Relaxed structures: AlBAs2

In AlBAs2, every As atom was replaced by P or Sb. Each began in the structure of AlBAs2, and the atoms and the lattice relaxed within its symmetry.

AlBP2 (R3m), relaxed in r2SCAN (VASP):
{"group": "R3m", "cell": {"a": 3.527, "c": 35.496}, "sites": [["Al", "3a", 0, 0, 0.2557], ["Al", "3a", 0, 0, 0.4956], ["B", "3a", 0, 0, 0.0064], ["B", "3a", 0, 0, 0.7457], ["P", "3a", 0, 0, 0.0616], ["P", "3a", 0, 0, 0.3224], ["P", "3a", 0, 0, 0.5614], ["P", "3a", 0, 0, 0.8013]]}

AlBP2 (R3m), relaxed in PBEsol (VASP):
{"group": "R3m", "cell": {"a": 3.508, "c": 35.552}, "sites": [["Al", "3a", 0, 0, 0.5045], ["Al", "3a", 0, 0, 0.7438], ["B", "3a", 0, 0, 0.2547], ["B", "3a", 0, 0, 0.9934], ["P", "3a", 0, 0, 0.1994], ["P", "3a", 0, 0, 0.4388], ["P", "3a", 0, 0, 0.6771], ["P", "3a", 0, 0, 0.9384]]}

AlBSb2 (R3m), relaxed in r2SCAN (VASP):
{"group": "R3m", "cell": {"a": 4.033, "c": 40.419}, "sites": [["Al", "3a", 0, 0, 0.5039], ["Al", "3a", 0, 0, 0.7449], ["B", "3a", 0, 0, 0.2542], ["B", "3a", 0, 0, 0.9944], ["Sb", "3a", 0, 0, 0.1974], ["Sb", "3a", 0, 0, 0.4385], ["Sb", "3a", 0, 0, 0.6786], ["Sb", "3a", 0, 0, 0.938]]}

AlBSb2 (R3m), relaxed in PBEsol (VASP):
{"group": "R3m", "cell": {"a": 4.005, "c": 40.377}, "sites": [["Al", "3a", 0, 0, 0.2556], ["Al", "3a", 0, 0, 0.4961], ["B", "3a", 0, 0, 0.0057], ["B", "3a", 0, 0, 0.7454], ["Sb", "3a", 0, 0, 0.0619], ["Sb", "3a", 0, 0, 0.3219], ["Sb", "3a", 0, 0, 0.5614], ["Sb", "3a", 0, 0, 0.802]]}

AlBP2 (R3m), held on the lattice of AlBAs2, relaxed in r2SCAN (VASP):
{"group": "R3m", "cell": {"a": 3.696, "c": 36.961}, "sites": [["Al", "3a", 0, 0, 0.5054], ["Al", "3a", 0, 0, 0.7455], ["B", "3a", 0, 0, 0.2535], ["B", "3a", 0, 0, 0.9928], ["P", "3a", 0, 0, 0.1982], ["P", "3a", 0, 0, 0.4385], ["P", "3a", 0, 0, 0.6778], ["P", "3a", 0, 0, 0.9383]]}

AlBP2 (R3m), held on the lattice of AlBAs2, relaxed in PBEsol (VASP):
{"group": "R3m", "cell": {"a": 3.68, "c": 37.048}, "sites": [["Al", "3a", 0, 0, 0.5054], ["Al", "3a", 0, 0, 0.7451], ["B", "3a", 0, 0, 0.2538], ["B", "3a", 0, 0, 0.9927], ["P", "3a", 0, 0, 0.1989], ["P", "3a", 0, 0, 0.4386], ["P", "3a", 0, 0, 0.6772], ["P", "3a", 0, 0, 0.9383]]}
